Relaxed structures: PtAgBi6

Films of PtAgBi6 with (11-20) faces were cut to different thicknesses. Each has the bulk's composition, and bare surfaces. The in-plane lattice was held at the bulk's, and all atoms relaxed.

The (11-20) surface of PtAgBi6 (R-3), 3.5 Å film, relaxed in PBEsol:
8
Lattice="6.6151 0.0001 0 -0.7697 9.5925 0 0 0 15.9975" pbc="T T F"
Bi 3.432 7.155 6.775
Bi 0.629 1.074 7.124
Bi 0.541 6.074 7.902
Ag 3.308 0 7.999
Pt 2.923 4.796 7.999
Bi 5.304 3.518 8.096
Bi 5.216 8.519 8.874
Bi 2.414 2.438 9.222

The (11-20) surface of PtAgBi6 (R-3), 7.0 Å film, relaxed in PBEsol:
16
Lattice="6.6151 0.0001 0 -0.7697 9.5925 0 0 0 19.4922" pbc="T T F"
Bi 2.631 7.285 6.599
Bi 5.782 4.268 6.683
Bi 0.633 1.72 7.689
Ag 3.164 0.004 8.222
Pt 3.897 5.468 8.265
Bi 5.024 8.147 8.539
Bi 0.977 5.762 8.6
Bi 3.398 2.858 8.957
Bi 6.14 1.939 10.535
Bi 1.176 8.627 10.892
Bi 3.744 6.242 10.953
Pt 4.871 8.921 11.227
Ag -0.241 4.793 11.27
Bi 2.289 3.076 11.803
Bi 3.755 0.529 12.809
Bi -0.478 7.104 12.894

The (11-20) surface of PtAgBi6 (R-3), 7.0 Å film, relaxed in r2SCAN:
16
Lattice="6.8935 0.2467 0 -0.4445 9.7783 0 0 0 19.4922" pbc="T T F"
Bi 2.948 7.563 6.569
Bi 6.32 4.785 6.848
Bi 0.77 1.955 7.794
Ag 3.324 0.189 8.094
Pt 4.18 5.691 8.297
Bi 5.388 8.302 8.519
Bi 1.363 6.084 8.616
Bi 3.631 3.048 8.879
Bi 6.487 2.212 10.613
Bi 1.417 8.707 10.876
Bi 4.286 6.735 10.973
Pt 5.493 9.347 11.196
Ag -0.1 4.823 11.398
Bi 2.455 3.058 11.698
Bi 3.798 0.474 12.645
Bi -0.168 7.228 12.924

The (11-20) surface of PtAgBi6 (R-3), 10.5 Å film, relaxed in PBEsol:
24
Lattice="6.6151 0.0001 0 -0.7697 9.5925 0 0 0 22.9869" pbc="T T F"
Bi 5.456 4.754 6.569
Bi 3.192 6.829 7.001
Bi 1.035 1.527 7.32
Ag 3.471 0.1 7.97
Bi 3.638 3.136 8.367
Bi 5.315 8.573 8.904
Bi 1.051 5.831 9.083
Pt 4.862 5.809 9.07
Bi 6.284 2.256 9.937
Bi 1.64 8.738 10.441
Bi 3.576 6.233 11.425
Pt 0 0 11.493
Ag -0.385 4.796 11.493
Bi 2.269 3.359 11.562
Bi 4.205 0.854 12.546
Bi -0.439 7.336 13.05
Pt 0.983 3.784 13.917
Bi 4.794 3.761 13.904
Bi 0.53 1.02 14.083
Bi 2.208 6.457 14.62
Ag 2.375 9.493 15.017
Bi 4.81 8.065 15.667
Bi 2.653 2.764 15.986
Bi 0.389 4.839 16.418
